Relaxed structures: CoNiAl2

The amount of Au in CoNiAl2 was varied, by putting it in place of one Ni atom in cells of 32 and 16 atoms. In each cell the atoms and the lattice relaxed.

Au substituting for Ni in CoNiAl2 (P4/mmm), 12.5% Au, spin-polarized, relaxed in PBE (VASP):
{"group": "I4/mmm", "cell": {"a": 8.246, "c": 11.467}, "sites": [["Al", "16n", 0, 0.2486, 0.3733], ["Al", "16n", 0, 0.2591, 0.1314], ["Au", "2a", 0, 0, 0], ["Co", "4d", 0, 0.5, 0.25], ["Co", "4e", 0, 0, 0.2494], ["Co", "8f", 0.25, 0.25, 0.25], ["Ni", "2b", 0, 0, 0.5], ["Ni", "4c", 0, 0.5, 0], ["Ni", "8h", 0.2484, 0.2484, 0.5]]}

Au substituting for Ni in CoNiAl2 (P4/mmm), 25% Au, spin-polarized, relaxed in PBE (VASP):
{"group": "I4/mmm", "cell": {"a": 5.849, "c": 11.633}, "sites": [["Al", "16m", 0.2393, 0.2393, 0.3687], ["Au", "2a", 0, 0, 0], ["Co", "4d", 0, 0.5, 0.25], ["Co", "4e", 0, 0, 0.2419], ["Ni", "2b", 0, 0, 0.5], ["Ni", "4c", 0, 0.5, 0]]}
